Relaxed structures: PbSe

In PbSe, every Pb atom was replaced by Cd or Sn. Each began in the structure of PbSe, and the atoms and the lattice relaxed within its symmetry.

SnSe (Fm-3m), held on the lattice of PbSe, relaxed in PBE (VASP):
{"group": "Fm-3m", "cell": {"a": 6.218}, "sites": [["Se", "4b", 0, 0, 0.5], ["Sn", "4a", 0, 0, 0]]}
